WMoRuPt (Pmmm)

This crystal was modelled from NbMoRuPt (Pmmm) by replacing Nb by W.

Our DFT code relaxed the cell in r2SCAN, with our DFT code's soft PAW datasets, plane waves to 500 eV, Gaussian smearing of 0.1 eV. A copy was also relaxed with PBEsol (our DFT code).

Computing times, on virtual CPUs of a shared Intel Xeon server
Method | k-points | One run
r2SCAN (our DFT code) | 10×10×10 | 1.7 min on 1 CPU
PBEsol (our DFT code) | 10×10×10 | 81 s on 1 CPU
r2SCAN+SOC (our DFT code) | 10×10×10 | 2.2 min on 2 CPUs
OFR2 (VASP) | 10×10×10 | not given
HSE06 (our DFT code) | 8×8×8 | 62 s on 4 CPUs
HSE12s+SOC (our DFT code) | 8×8×8 | 4.3 min on 12 CPUs
One run is the wall time to compute the 4-atom cell from scratch, at fixed geometry with those k-points, plus any analysis of its bands, orbitals and charges, which differs between methods.

The plasma energy is the unscreened one, from the bands' slopes on the Fermi surface, which was sampled on a fine grid of its own, and not on the k-mesh. It is not the plasmon's energy, which is shifted by transitions between bands. Among metals that have been measured, Drude fits to optical data mostly come within 10% of such values for simple and noble metals. They are up to about 40% lower for transition metals and their compounds, and lower still for strongly correlated ones. The mean over directions is a root mean square. Spin-orbit coupling can matter with Pt and W: in tests on metals with 5d elements, it lowered the plasma energy by 5% typically and 17% at most. The resistivity is only the part that phonons cause in a perfect, ordered crystal, by the Boltzmann equation with harmonic phonons and no thermal expansion. In tests, half of 74 compounds measured 1.1 to 2 times r2SCAN's value, or 1.2 to 2.1 times PBEsol's, in part from their defects. A quarter measured more, carbides often several times as much, and a few about a third less than was computed. Spin-orbit coupling is left out, and can matter with Pt or W: in tests with Ta, W, Re, Ir and Pt, leaving it out put the resistivity 4 to 36% low. The mean over directions is the inverse of the mean conductivity, and is near a polycrystal's value.

Formation energy (eV/atom): r2SCAN gives −0.178, PBEsol gives −0.196
Volume per atom (Å³): r2SCAN gives 14.87, PBEsol gives 14.66
Resistivity from phonons at 300 K (mean over directions), in μΩ cm: r2SCAN gives 12.3, PBEsol gives 11.5
Drude plasma energy (mean over directions), in eV: r2SCAN gives 6.43, PBEsol gives 6.42

It has no band gap in r2SCAN. It has none in HSE06 or HSE12s+SOC either.

At 0 K, r2SCAN finds no imaginary vibration in a supercell of 108 atoms.

Orthorhombic, Pmmm (No. 47), with a = 3.891 Å, b = 3.898 Å, c = 3.922 Å
W 1a (0, 0, 0)
Mo 1f (1/2, 1/2, 0)
Ru 1d (1/2, 0, 1/2)
Pt 1g (0, 1/2, 1/2)